Relaxed structures: YBi

In YBi, a fraction x of the Bi atoms was replaced by Sb. Every composition used one cell of 8 atoms with 4 of these sites, and the atoms and the lattice relaxed.

Y2BiSb (P4/mmm), relaxed in PBE:
{"group": "P4/mmm", "cell": {"a": 4.432, "c": 6.267}, "sites": [["Bi", "1d", 0.5, 0.5, 0.5], ["Sb", "1a", 0, 0, 0], ["Y", "1b", 0, 0, 0.5], ["Y", "1c", 0.5, 0.5, 0]]}

Y2BiSb (P4/mmm), relaxed in r2SCAN:
{"group": "P4/mmm", "cell": {"a": 4.429, "c": 6.264}, "sites": [["Bi", "1d", 0.5, 0.5, 0.5], ["Sb", "1a", 0, 0, 0], ["Y", "1b", 0, 0, 0.5], ["Y", "1c", 0.5, 0.5, 0]]}
